Relaxed structures from a DFT study of Ta on Dy's site in Dy2O3 (Ia-3)

They can include metastable forms and reference structures, such as a clean host or a free molecule. Learned potentials proposed many of the starting structures, and made any amorphous part.

A periodic cell (Dy31O48Ta, charge -2), relaxed in r2SCAN:
80
Lattice="0 0 -10.5989 0 10.5989 0 10.5989 0 0" pbc="T T T"
Dy 7.96 7.655 -10.585
Dy 2.701 8.328 -10.583
Dy 5.372 10.564 -10.587
Dy 0.153 0.161 -10.51
Dy 2.506 2.939 -10.426
O 3.893 1.345 -9.718
O 6.777 3.946 -9.573
O 1.51 6.735 -9.561
O 9.166 9.276 -9.549
O 9.48 1.55 -9.236
O 0.887 3.986 -9.222
O 3.913 4.351 -9.185
O 6.332 6.833 -9.248
O 4.239 9.216 -9.197
O 6.676 1.073 -9.104
O 9.222 6.411 -9.094
O 1.484 9.613 -9.037
Ta 2.692 0.535 -8.265
Dy 5.223 2.67 -8.325
Dy 0.045 7.994 -8.295
Dy 8.309 0.031 -7.964
Dy 7.604 5.312 -7.977
Dy 2.289 5.265 -7.938
Dy 0.179 2.569 -7.711
Dy 5.235 8.007 -7.593
O 1.45 0.795 -6.775
O 4.237 1.271 -6.845
O 9.201 4.277 -6.825
O 3.912 6.293 -6.8
O 6.715 9.545 -6.835
O 6.301 3.765 -6.694
O 1.033 6.792 -6.678
O 9.568 9.105 -6.67
O 9.182 1.37 -6.357
O 6.793 6.665 -6.353
O 1.434 3.927 -6.263
O 3.993 9.023 -6.064
Dy 2.701 2.288 -5.421
Dy 7.983 2.984 -5.354
Dy 5.306 10.562 -5.36
Dy 5.302 5.293 -5.315
Dy 10.565 5.3 -5.333
Dy 2.656 7.563 -5.274
Dy 7.956 8.284 -5.319
Dy 0.005 10.57 -5.271
O 6.847 1.374 -4.271
O 3.813 3.89 -4.307
O 9.101 6.695 -4.245
O 1.499 9.203 -4.227
O 1.077 1.52 -4.011
O 9.533 3.815 -3.952
O 3.958 1.052 -3.874
O 4.265 6.723 -3.899
O 6.402 9.097 -3.929
O 6.681 4.253 -3.827
O 1.35 6.318 -3.762
O 9.252 9.549 -3.798
Dy 5.309 2.638 -3.007
Dy 0.025 7.967 -2.957
Dy 2.354 0.019 -2.689
Dy 7.652 0.022 -2.658
Dy 8.279 5.321 -2.67
Dy 2.998 5.245 -2.63
Dy 0.023 2.677 -2.359
Dy 5.317 7.948 -2.347
O 9.264 1.107 -1.512
O 1.356 4.272 -1.464
O 6.683 6.372 -1.519
O 3.977 9.561 -1.522
O 6.374 1.49 -1.394
O 4.281 3.798 -1.406
O 9.521 6.852 -1.381
O 1.099 9.14 -1.337
O 1.53 1.422 -1.204
O 9.1 3.976 -1.07
O 3.801 6.691 -1.063
O 6.838 9.23 -1.075
Dy 7.952 2.342 -0.018
Dy 5.286 5.299 -0.037
Dy 10.596 5.38 -0.033

A periodic cell (Dy31O48Ta, charge -2), relaxed in r2SCAN:
80
Lattice="0 0 -10.5989 0 10.5989 0 10.5989 0 0" pbc="T T T"
Dy 7.947 7.642 -10.583
Dy 2.683 8.317 -10.572
Dy 5.364 10.561 -10.578
Dy 0.144 0.141 -10.503
Dy 2.497 2.917 -10.42
O 3.903 1.353 -9.73
O 6.767 3.937 -9.568
O 1.498 6.717 -9.557
O 9.146 9.259 -9.544
O 9.479 1.533 -9.231
O 0.875 3.967 -9.216
O 3.899 4.342 -9.185
O 6.299 6.841 -9.25
O 6.673 1.06 -9.096
O 9.202 6.392 -9.094
O 4.16 9.294 -9.132
O 1.456 9.586 -9.024
Ta 2.708 0.482 -8.272
Dy 5.204 2.655 -8.319
Dy 0.027 7.972 -8.289
Dy 8.301 0.016 -7.959
Dy 7.586 5.302 -7.971
Dy 2.278 5.243 -7.932
Dy 0.172 2.551 -7.703
Dy 5.216 8.001 -7.582
O 1.456 0.774 -6.788
O 4.244 1.233 -6.845
O 9.184 4.267 -6.822
O 3.899 6.281 -6.797
O 6.705 9.528 -6.832
O 6.289 3.756 -6.689
O 1.021 6.774 -6.673
O 9.557 9.088 -6.666
O 9.18 1.356 -6.353
O 6.772 6.66 -6.353
O 1.417 3.903 -6.255
O 3.985 9.006 -6.047
Dy 2.702 2.266 -5.428
Dy 7.972 2.969 -5.353
Dy 5.302 10.546 -5.35
Dy 5.289 5.279 -5.311
Dy 10.553 5.282 -5.328
Dy 2.645 7.545 -5.267
Dy 7.947 8.27 -5.314
Dy 0.006 10.552 -5.275
O 6.84 1.359 -4.265
O 3.803 3.872 -4.306
O 9.089 6.679 -4.242
O 1.491 9.186 -4.218
O 1.072 1.501 -4.013
O 3.952 1.035 -3.868
O 9.521 3.797 -3.95
O 4.253 6.707 -3.891
O 6.394 9.08 -3.922
O 6.671 4.237 -3.824
O 1.339 6.302 -3.757
O 9.246 9.536 -3.796
Dy 5.299 2.623 -3.003
Dy 0.014 7.95 -2.953
Dy 2.348 0.004 -2.685
Dy 7.645 0.006 -2.651
Dy 8.268 5.303 -2.665
Dy 2.988 5.229 -2.624
Dy 0.015 2.658 -2.357
Dy 5.305 7.934 -2.34
O 9.255 1.09 -1.505
O 1.346 4.254 -1.462
O 6.67 6.356 -1.516
O 3.966 9.545 -1.503
O 6.365 1.476 -1.385
O 4.273 3.786 -1.406
O 9.51 6.837 -1.378
O 1.092 9.118 -1.326
O 1.517 1.403 -1.203
O 9.09 3.958 -1.068
O 3.788 6.682 -1.053
O 6.826 9.217 -1.07
Dy 7.946 2.329 -0.01
Dy 5.272 5.283 -0.035
Dy 10.586 5.361 -0.03

A periodic cell (Dy63O96Ta, charge +2), relaxed in r2SCAN:
160
Lattice="-10.5989 -10.5989 0 -10.5989 0 -10.5989 0 -10.5989 -10.5989" pbc="T T T"
O -12.025 -11.966 -20.143
O -14.846 -14.408 -19.824
O -17.277 -16.993 -19.706
Dy -13.588 -15.899 -18.546
Dy -12.897 -10.599 -18.548
Dy -15.899 -13.25 -18.208
Dy -10.596 -7.937 -18.23
O -9.062 -9.695 -17.551
O -17.02 -19.861 -17.386
O -17.27 -14.864 -17.398
O -14.515 -11.65 -17.397
O -14.891 -17.436 -17.262
O -11.638 -12.102 -17.268
O -19.701 -17.321 -16.965
O -12.025 -9.232 -16.953
O -14.402 -14.542 -16.939
Dy -13.245 -18.214 -15.896
Dy -15.902 -15.893 -15.891
Dy -18.551 -13.592 -15.901
Dy -13.253 -12.917 -15.899
Dy -10.595 -10.642 -15.894
Dy -7.929 -8.302 -15.902
Dy -10.594 -5.306 -15.899
O -14.424 -19.846 -14.877
O -17.405 -17.29 -14.868
O -9.082 -11.971 -14.855
O -14.389 -9.228 -14.856
O -12.092 -14.527 -14.848
O -9.539 -9.096 -14.588
O -11.649 -17.404 -14.523
O -16.947 -14.408 -14.522
O -14.841 -12.097 -14.518
O -11.644 -6.797 -14.536
O -14.532 -16.956 -14.399
O -19.828 -14.86 -14.405
O -9.219 -14.851 -14.412
O -11.95 -11.632 -14.416
O -6.666 -9.558 -14.439
Dy -15.898 -18.547 -13.583
Dy -10.597 -13.254 -13.583
Dy -13.583 -10.592 -13.259
Dy -18.211 -15.898 -13.249
Dy -12.914 -15.898 -13.249
Dy -8.282 -10.6 -13.242
Dy -2.984 -10.607 -13.239
Dy -12.904 -5.299 -13.249
Dy -10.597 -18.543 -12.914
Dy -5.298 -13.254 -12.897
Dy -15.898 -13.25 -12.914
Dy -10.595 -7.945 -12.92
O -11.95 -20.164 -12.081
O -9.219 -16.946 -12.085
O -14.532 -14.841 -12.099
O -17.264 -11.639 -12.059
O -6.664 -11.637 -12.1
O -11.973 -9.545 -12.102
O -9.229 -6.337 -12.092
O -11.649 -14.393 -11.975
O -9.55 -12.087 -11.978
O -14.87 -9.103 -11.961
O -4.242 -9.101 -11.979
O -6.348 -6.79 -11.975
O -11.644 -3.801 -11.962
O -20.138 -12.102 -11.91
O -9.102 -9.219 -11.665
O -12.092 -17.27 -11.65
O -17.405 -14.506 -11.63
O -6.79 -14.531 -11.643
O -14.424 -11.95 -11.62
O -3.79 -11.97 -11.641
O -12.085 -6.669 -11.642
Dy -10.595 -21.155 -10.603
Dy -7.986 -18.19 -10.607
Dy -10.61 -15.883 -10.603
Dy -13.245 -13.582 -10.601
Dy -18.528 -12.896 -10.595
Dy -7.949 -12.903 -10.598
Dy -15.868 -10.595 -10.624
Dy -10.596 -10.594 -10.601
Dy -5.297 -10.595 -10.592
Dy -13.237 -8.282 -10.602
Dy -2.654 -8.281 -10.598
Dy -7.953 -7.606 -10.596
Dy -15.894 -5.3 -10.6
Dy -10.594 -5.293 -10.599
Dy -5.303 -5.305 -10.606
Dy -13.239 -2.986 -10.592
O -9.102 -14.525 -9.555
O -12.099 -11.962 -9.559
O -6.793 -9.223 -9.556
O -3.803 -6.656 -9.559
O -14.412 -6.683 -9.539
O -9.102 -3.877 -9.532
O -17.578 -9.347 -9.367
O -9.567 -17.383 -9.239
O -14.892 -14.36 -9.236
O -6.34 -12.095 -9.229
O -11.658 -9.103 -9.223
O -1.039 -9.096 -9.229
O -9.553 -6.781 -9.222
O -11.985 -14.841 -9.111
O -17.02 -11.935 -9.112
O -9.227 -11.641 -9.107
O -14.561 -9.549 -9.105
O -3.916 -9.549 -9.1
O -6.671 -6.334 -9.099
O -11.961 -4.243 -9.074
O -9.062 -0.904 -8.947
Dy -10.599 -13.244 -8.293
Dy -15.886 -7.934 -8.28
Dy -5.3 -7.948 -8.289
Dy -10.596 -2.662 -8.267
Dy -8.291 -15.896 -7.954
Dy -2.989 -5.299 -7.952
Ta -18.182 -10.599 -7.949
Dy -12.913 -10.599 -7.949
Dy -7.606 -10.599 -7.949
Dy -8.291 -5.302 -7.945
Dy -10.599 -7.954 -7.606
Dy -5.287 -2.665 -7.619
O -14.561 -11.649 -6.793
O -9.228 -9.557 -6.792
O -11.985 -6.357 -6.788
O -1.362 -6.355 -6.824
O -6.678 -4.205 -6.792
O -9.553 -14.417 -6.677
O -11.658 -12.095 -6.675
O -6.34 -9.103 -6.67
O -4.247 -6.789 -6.674
O -9.567 -3.816 -6.659
O -6.98 -1.252 -6.532
O -3.813 -3.916 -6.36
O -6.793 -11.975 -6.343
O -12.099 -9.236 -6.34
O -9.102 -6.672 -6.343
Dy -13.238 -12.916 -5.297
Dy -15.868 -10.603 -5.275
Dy -10.596 -10.604 -5.298
Dy -5.297 -10.602 -5.306
Dy -7.948 -8.294 -5.3
Dy -2.64 -7.613 -5.306
Dy -10.61 -5.315 -5.295
Dy -5.295 -5.299 -5.299
Dy -7.986 -3.008 -5.292
O -6.79 -6.667 -4.255
O -1.486 -3.93 -4.257
O -9.102 -11.979 -4.234
O -9.55 -9.111 -3.921
O -6.35 -3.784 -3.938
O -4.271 -1.496 -3.937
O -11.973 -11.652 -3.796
O -6.664 -9.561 -3.799
O -3.921 -6.34 -3.815
Dy -10.595 -13.253 -2.979
Dy -5.298 -7.944 -3.002
Dy -8.282 -10.599 -2.656
Dy -7.601 -5.299 -2.65
O -3.921 -4.259 -1.486
O -6.35 -6.815 -1.362
O -9.082 -9.227 -1.044

A periodic cell (Dy63O96Ta), relaxed in r2SCAN:
160
Lattice="-10.5989 -10.5989 0 -10.5989 0 -10.5989 0 -10.5989 -10.5989" pbc="T T T"
O -12.032 -11.952 -20.145
O -14.847 -14.409 -19.827
O -17.287 -16.969 -19.683
Dy -13.589 -15.903 -18.552
Dy -12.912 -10.593 -18.555
Dy -10.536 -7.992 -18.275
Dy -15.905 -13.254 -18.215
O -17.147 -19.842 -17.505
O -17.276 -14.851 -17.397
O -14.528 -11.655 -17.406
O -9.146 -9.721 -17.43
O -14.892 -17.446 -17.268
O -11.658 -12.109 -17.271
O -19.702 -17.314 -16.959
O -12.043 -9.241 -16.957
O -14.41 -14.548 -16.949
Dy -13.25 -18.215 -15.896
Dy -15.912 -15.906 -15.908
Dy -18.554 -13.592 -15.903
Dy -13.261 -12.922 -15.904
Dy -10.602 -10.651 -15.89
Dy -7.948 -8.316 -15.913
O -17.409 -17.291 -14.878
O -12.104 -14.533 -14.861
O -14.392 -9.232 -14.866
O -14.392 -19.818 -14.845
O -9.121 -12 -14.831
O -9.549 -9.106 -14.571
O -11.662 -17.398 -14.53
O -16.946 -14.411 -14.531
O -14.858 -12.099 -14.535
O -6.665 -9.538 -14.458
O -11.64 -6.797 -14.538
O -14.541 -16.941 -14.413
O -19.828 -14.856 -14.406
O -9.249 -14.895 -14.361
O -11.976 -11.656 -14.414
Dy -15.895 -18.552 -13.599
Dy -10.607 -13.264 -13.586
Dy -18.205 -15.9 -13.257
Dy -12.93 -15.893 -13.255
Dy -13.584 -10.599 -13.266
Dy -8.276 -10.611 -13.273
Dy -12.904 -5.297 -13.254
Dy -2.979 -10.592 -13.244
Dy -10.605 -18.538 -12.921
Dy -15.896 -13.253 -12.92
Dy -5.291 -13.259 -12.912
Dy -10.59 -7.946 -12.926
O -11.958 -20.137 -12.072
O -9.248 -16.957 -12.059
O -14.546 -14.854 -12.097
O -17.245 -11.646 -12.072
O -6.663 -11.642 -12.116
O -11.96 -9.549 -12.116
O -9.226 -6.337 -12.101
O -11.683 -14.381 -11.98
O -9.548 -12.093 -11.981
O -14.834 -9.115 -11.969
O -4.262 -9.101 -11.975
O -6.347 -6.787 -11.981
O -11.642 -3.797 -11.962
O -20.13 -12.083 -11.908
O -12.112 -17.253 -11.656
O -14.39 -11.978 -11.661
O -9.089 -9.225 -11.68
O -12.077 -6.665 -11.651
O -17.411 -14.506 -11.639
O -6.792 -14.532 -11.63
O -3.794 -11.965 -11.635
Dy -10.547 -21.093 -10.556
Dy -10.622 -15.861 -10.613
Dy -13.266 -13.586 -10.592
Dy -18.517 -12.885 -10.581
Dy -7.945 -12.901 -10.607
Dy -15.835 -10.622 -10.591
Dy -10.586 -10.596 -10.616
Dy -5.303 -10.596 -10.604
Dy -13.224 -8.287 -10.611
Dy -2.669 -8.267 -10.604
Dy -7.951 -7.605 -10.607
Dy -10.59 -5.288 -10.601
Dy -5.312 -5.287 -10.589
Dy -13.237 -2.974 -10.59
Dy -8.052 -18.249 -10.505
O -9.108 -14.497 -9.56
O -12.089 -11.96 -9.57
O -17.318 -9.252 -9.598
O -6.803 -9.224 -9.562
O -14.399 -6.676 -9.557
O -3.818 -6.647 -9.553
O -9.1 -3.885 -9.542
O -9.634 -17.274 -9.218
O -14.91 -14.353 -9.23
O -6.342 -12.094 -9.233
O -11.622 -9.096 -9.241
O -1.105 -9.075 -9.23
O -9.559 -6.788 -9.236
O -11.997 -14.823 -9.101
O -17.073 -11.879 -9.119
O -9.225 -11.632 -9.114
O -3.943 -9.55 -9.104
O -14.488 -9.546 -9.11
O -6.686 -6.346 -9.11
O -11.963 -4.246 -9.084
O -9.126 -0.946 -8.966
Dy -10.599 -13.239 -8.299
Dy -15.868 -7.945 -8.326
Dy -5.305 -7.942 -8.293
Dy -10.591 -2.652 -8.269
Ta -18.442 -10.238 -8.228
Dy -8.308 -15.886 -7.955
Dy -12.88 -10.594 -7.952
Dy -7.606 -10.597 -7.955
Dy -8.301 -5.302 -7.944
Dy -3.004 -5.281 -7.941
Dy -10.593 -7.95 -7.61
Dy -5.37 -2.585 -7.564
O -14.503 -11.624 -6.814
O -9.223 -9.558 -6.799
O -11.982 -6.353 -6.8
O -1.365 -6.35 -6.826
O -6.687 -4.289 -6.794
O -9.557 -14.406 -6.675
O -11.632 -12.093 -6.672
O -6.343 -9.103 -6.676
O -4.249 -6.796 -6.674
O -9.575 -3.821 -6.662
O -6.8 -11.972 -6.348
O -12.082 -9.225 -6.342
O -9.105 -6.68 -6.343
O -3.826 -3.907 -6.342
O -6.646 -1.531 -6.08
Dy -13.244 -12.904 -5.303
Dy -10.589 -10.601 -5.296
Dy -5.296 -10.597 -5.311
Dy -7.944 -8.293 -5.298
Dy -2.629 -7.617 -5.326
Dy -10.604 -5.31 -5.293
Dy -5.3 -5.306 -5.292
Dy -0.007 -5.313 -5.32
Dy -7.941 -3.03 -5.263
Dy -5.307 -0.047 -5.33
O -1.485 -3.923 -4.254
O -9.096 -11.977 -4.236
O -6.794 -6.691 -4.24
O -9.55 -9.103 -3.939
O -6.34 -3.86 -3.884
O -4.234 -1.482 -3.923
O -11.957 -11.642 -3.794
O -6.659 -9.568 -3.806
O -3.915 -6.359 -3.804
Dy -10.59 -13.241 -2.97
Dy -5.301 -7.952 -2.977
Dy -8.273 -10.598 -2.651
Dy -7.611 -5.339 -2.614
O -3.919 -4.258 -1.485
O -6.36 -6.833 -1.34
O -9.091 -9.212 -1.119
Dy -5.317 -5.316 -0.006

A periodic cell (Dy63O96Ta, charge -2), relaxed in r2SCAN:
160
Lattice="-10.5989 -10.5989 0 -10.5989 0 -10.5989 0 -10.5989 -10.5989" pbc="T T T"
Dy -21.054 -21.041 -21.069
O -12.029 -11.943 -20.119
O -14.833 -14.388 -19.832
O -17.263 -16.856 -19.742
Ta -18.565 -20.62 -18.823
Dy -13.596 -15.901 -18.572
Dy -12.907 -10.584 -18.551
Dy -10.437 -8.025 -18.301
Dy -15.91 -13.258 -18.221
O -16.997 -19.873 -17.4
O -17.282 -14.851 -17.393
O -14.535 -11.658 -17.411
O -14.895 -17.422 -17.284
O -11.657 -12.108 -17.259
O -9.184 -9.797 -17.317
O -14.412 -14.543 -16.958
O -12.047 -9.245 -16.941
O -19.753 -17.252 -16.844
Dy -7.931 -8.303 -15.983
Dy -13.26 -18.212 -15.909
Dy -15.913 -15.904 -15.915
Dy -18.564 -13.592 -15.903
Dy -13.26 -12.923 -15.914
Dy -10.628 -10.635 -15.851
O -17.392 -17.288 -14.89
O -12.106 -14.536 -14.872
O -14.392 -9.243 -14.879
O -14.38 -19.817 -14.842
O -9.119 -12.005 -14.821
O -11.667 -17.392 -14.547
O -16.948 -14.413 -14.54
O -14.866 -12.104 -14.549
O -9.548 -9.099 -14.549
O -11.652 -6.788 -14.52
O -14.54 -16.939 -14.421
O -9.252 -14.907 -14.368
O -19.829 -14.831 -14.39
O -11.991 -11.683 -14.39
O -6.671 -9.544 -14.445
Dy -15.903 -18.563 -13.613
Dy -10.601 -13.27 -13.588
Dy -18.211 -15.906 -13.27
Dy -12.929 -15.895 -13.259
Dy -13.592 -10.601 -13.263
Dy -8.28 -10.598 -13.281
Dy -2.961 -10.583 -13.237
Dy -12.906 -5.29 -13.243
Dy -10.601 -18.532 -12.922
Dy -15.908 -13.253 -12.924
Dy -5.286 -13.249 -12.92
Dy -10.59 -7.941 -12.925
O -11.957 -20.104 -12.08
O -9.25 -16.935 -12.052
O -14.551 -14.862 -12.103
O -17.241 -11.64 -12.113
O -6.666 -11.638 -12.116
O -11.962 -9.549 -12.12
O -9.228 -6.336 -12.098
O -11.699 -14.365 -11.992
O -9.553 -12.098 -11.976
O -14.822 -9.119 -11.981
O -4.274 -9.105 -11.98
O -6.354 -6.802 -11.989
O -11.632 -3.79 -11.95
O -20.117 -12.053 -11.93
O -12.118 -17.236 -11.662
O -17.41 -14.531 -11.666
O -14.376 -11.994 -11.688
O -9.096 -9.228 -11.667
O -6.791 -14.52 -11.645
O -3.792 -11.954 -11.627
O -12.085 -6.663 -11.637
Dy -10.615 -15.839 -10.624
Dy -13.273 -13.593 -10.589
Dy -18.5 -12.887 -10.574
Dy -7.945 -12.905 -10.607
Dy -15.838 -10.665 -10.57
Dy -10.599 -10.598 -10.619
Dy -5.299 -10.595 -10.61
Dy -13.253 -8.287 -10.602
Dy -2.66 -8.272 -10.615
Dy -7.953 -7.605 -10.612
Dy -10.593 -5.282 -10.595
Dy -5.311 -5.29 -10.594
Dy -13.219 -2.95 -10.582
Dy -8.088 -18.261 -10.422
O -17.336 -9.305 -9.656
O -9.097 -14.488 -9.55
O -12.102 -11.956 -9.569
O -6.809 -9.226 -9.568
O -14.408 -6.673 -9.562
O -3.827 -6.669 -9.559
O -9.092 -3.908 -9.551
O -16.847 -12.16 -9.292
O -9.702 -17.22 -9.212
O -14.857 -14.429 -9.228
O -6.345 -12.094 -9.236
O -11.632 -9.096 -9.244
O -1.157 -9.056 -9.21
O -9.561 -6.793 -9.235
O -11.986 -14.809 -9.101
O -9.228 -11.622 -9.118
O -3.957 -9.561 -9.101
O -14.511 -9.53 -9.096
O -6.69 -6.35 -9.119
O -11.954 -4.236 -9.083
O -9.092 -1 -9.024
Dy -10.594 -13.238 -8.3
Dy -15.971 -7.943 -8.302
Dy -5.306 -7.944 -8.303
Dy -10.554 -2.61 -8.28
Dy -12.903 -10.592 -7.953
Dy -7.607 -10.598 -7.962
Dy -8.313 -15.935 -7.931
Dy -8.297 -5.298 -7.945
Dy -2.987 -5.302 -7.946
Dy -10.6 -7.952 -7.615
Dy -5.344 -2.616 -7.583
O -14.489 -11.649 -6.81
O -9.226 -9.557 -6.817
O -11.986 -6.352 -6.814
O -1.379 -6.329 -6.794
O -6.679 -4.32 -6.789
O -9.562 -14.394 -6.675
O -11.63 -12.087 -6.676
O -6.346 -9.107 -6.689
O -4.253 -6.815 -6.676
O -9.563 -3.817 -6.668
O -6.805 -11.974 -6.356
O -12.089 -9.221 -6.352
O -9.113 -6.68 -6.351
O -3.794 -3.938 -6.327
O -6.623 -1.565 -6.096
Dy -13.244 -12.904 -5.296
Dy -10.592 -10.595 -5.302
Dy -5.299 -10.598 -5.314
Dy -7.945 -8.294 -5.31
Dy -2.614 -7.617 -5.331
Dy -10.608 -5.302 -5.307
Dy -5.29 -5.311 -5.29
Dy -0.035 -5.295 -5.313
Dy -7.932 -3.03 -5.27
Dy -5.319 -0.042 -5.348
O -9.098 -11.964 -4.256
O -6.798 -6.695 -4.25
O -1.501 -3.9 -4.213
O -9.558 -9.085 -3.966
O -6.333 -3.863 -3.887
O -4.206 -1.499 -3.906
O -11.946 -11.626 -3.8
O -6.662 -9.56 -3.827
O -3.915 -6.36 -3.794
Dy -10.581 -13.216 -2.952
Dy -5.3 -7.959 -2.978
Dy -8.277 -10.588 -2.649
Dy -7.607 -5.348 -2.607
O -3.903 -4.223 -1.5
O -6.335 -6.819 -1.364
O -9.087 -9.177 -1.165
Dy -5.305 -5.314 -0.028

A periodic cell (Dy63O96Ta, charge -1, atomic moments summing to 0.7 μB), relaxed in r2SCAN:
160
Lattice="-10.5989 -10.5989 0 -10.5989 0 -10.5989 0 -10.5989 -10.5989" pbc="T T T"
Dy -21.081 -21.072 -21.1
O -12.043 -11.952 -20.137
O -14.843 -14.402 -19.831
O -17.282 -16.941 -19.691
Ta -18.498 -20.768 -18.847
Dy -13.589 -15.901 -18.562
Dy -12.907 -10.595 -18.557
Dy -10.49 -8.016 -18.289
Dy -15.902 -13.255 -18.218
O -17.058 -19.809 -17.431
O -17.278 -14.847 -17.399
O -14.529 -11.654 -17.408
O -9.153 -9.76 -17.388
O -14.875 -17.426 -17.278
O -11.658 -12.112 -17.266
O -14.41 -14.543 -16.952
O -12.038 -9.242 -16.953
O -19.702 -17.301 -16.94
Dy -13.249 -18.215 -15.903
Dy -15.912 -15.909 -15.917
Dy -18.553 -13.593 -15.901
Dy -13.259 -12.923 -15.909
Dy -10.608 -10.648 -15.882
Dy -7.929 -8.319 -15.935
O -17.402 -17.288 -14.877
O -12.103 -14.535 -14.867
O -14.389 -9.235 -14.875
O -14.384 -19.817 -14.843
O -9.12 -12.005 -14.83
O -9.544 -9.11 -14.565
O -11.661 -17.397 -14.538
O -16.942 -14.414 -14.535
O -14.86 -12.101 -14.541
O -11.637 -6.796 -14.537
O -14.538 -16.937 -14.419
O -19.825 -14.851 -14.404
O -9.247 -14.899 -14.365
O -11.98 -11.667 -14.406
O -6.664 -9.54 -14.444
Dy -15.892 -18.555 -13.604
Dy -10.602 -13.267 -13.589
Dy -18.205 -15.899 -13.258
Dy -12.925 -15.896 -13.258
Dy -13.586 -10.6 -13.266
Dy -8.276 -10.612 -13.277
Dy -12.903 -5.297 -13.255
Dy -2.968 -10.591 -13.241
Dy -10.601 -18.542 -12.92
Dy -15.9 -13.253 -12.919
Dy -5.288 -13.255 -12.92
Dy -10.587 -7.948 -12.93
O -11.955 -20.125 -12.072
O -9.248 -16.95 -12.058
O -14.544 -14.859 -12.101
O -17.243 -11.65 -12.082
O -6.662 -11.642 -12.115
O -11.956 -9.552 -12.119
O -9.223 -6.342 -12.104
O -11.687 -14.376 -11.986
O -9.549 -12.097 -11.98
O -14.825 -9.118 -11.976
O -4.263 -9.103 -11.976
O -6.345 -6.792 -11.985
O -11.637 -3.797 -11.966
O -20.119 -12.073 -11.92
O -12.114 -17.247 -11.659
O -14.382 -11.986 -11.676
O -9.088 -9.229 -11.678
O -12.078 -6.67 -11.655
O -17.406 -14.514 -11.644
O -6.791 -14.528 -11.634
O -3.794 -11.965 -11.635
Dy -10.616 -15.859 -10.621
Dy -13.266 -13.586 -10.594
Dy -18.52 -12.883 -10.569
Dy -7.943 -12.902 -10.61
Dy -15.842 -10.637 -10.579
Dy -10.588 -10.597 -10.619
Dy -5.295 -10.597 -10.608
Dy -13.233 -8.289 -10.612
Dy -2.658 -8.274 -10.609
Dy -7.948 -7.606 -10.611
Dy -10.59 -5.289 -10.604
Dy -5.31 -5.288 -10.592
Dy -13.228 -2.97 -10.591
Dy -8.066 -18.27 -10.466
O -9.106 -14.489 -9.561
O -12.09 -11.958 -9.572
O -17.294 -9.25 -9.648
O -6.802 -9.226 -9.566
O -14.399 -6.676 -9.562
O -3.816 -6.652 -9.556
O -9.095 -3.911 -9.553
O -9.658 -17.25 -9.214
O -14.9 -14.367 -9.236
O -6.342 -12.094 -9.235
O -11.621 -9.097 -9.244
O -1.122 -9.069 -9.219
O -9.556 -6.794 -9.238
O -11.993 -14.818 -9.105
O -17.031 -11.927 -9.148
O -9.224 -11.628 -9.116
O -3.947 -9.554 -9.102
O -14.487 -9.542 -9.106
O -6.685 -6.35 -9.114
O -11.96 -4.251 -9.096
O -9.151 -1.023 -8.999
Dy -10.599 -13.238 -8.302
Dy -15.902 -7.955 -8.315
Dy -5.302 -7.941 -8.298
Dy -10.58 -2.64 -8.276
Dy -8.311 -15.893 -7.956
Dy -12.886 -10.595 -7.955
Dy -7.603 -10.597 -7.958
Dy -8.296 -5.3 -7.946
Dy -2.996 -5.283 -7.944
Dy -10.592 -7.951 -7.612
Dy -5.368 -2.581 -7.577
O -14.5 -11.63 -6.815
O -9.221 -9.559 -6.808
O -11.977 -6.351 -6.807
O -1.365 -6.343 -6.821
O -6.682 -4.293 -6.798
O -9.555 -14.402 -6.677
O -11.63 -12.092 -6.675
O -6.341 -9.104 -6.683
O -4.246 -6.802 -6.678
O -9.568 -3.822 -6.665
O -6.8 -11.973 -6.351
O -12.082 -9.225 -6.349
O -9.104 -6.681 -6.348
O -3.817 -3.915 -6.34
O -6.639 -1.533 -6.085
Dy -13.245 -12.904 -5.303
Dy -15.91 -10.627 -5.346
Dy -10.587 -10.6 -5.299
Dy -5.294 -10.597 -5.312
Dy -7.942 -8.294 -5.303
Dy -2.619 -7.617 -5.331
Dy -10.601 -5.308 -5.298
Dy -5.297 -5.306 -5.297
Dy -0.01 -5.313 -5.323
Dy -7.936 -3.029 -5.269
O -9.093 -11.973 -4.245
O -6.793 -6.692 -4.246
O -1.485 -3.919 -4.249
O -9.552 -9.097 -3.955
O -6.337 -3.861 -3.889
O -4.221 -1.488 -3.919
O -11.949 -11.639 -3.798
O -6.657 -9.566 -3.815
O -3.914 -6.359 -3.807
Dy -10.583 -13.233 -2.966
Dy -5.299 -7.955 -2.976
Dy -8.272 -10.595 -2.649
Dy -7.608 -5.345 -2.61
O -3.915 -4.251 -1.494
O -6.346 -6.825 -1.35
O -9.087 -9.198 -1.15
Dy -5.315 -5.319 -0.013
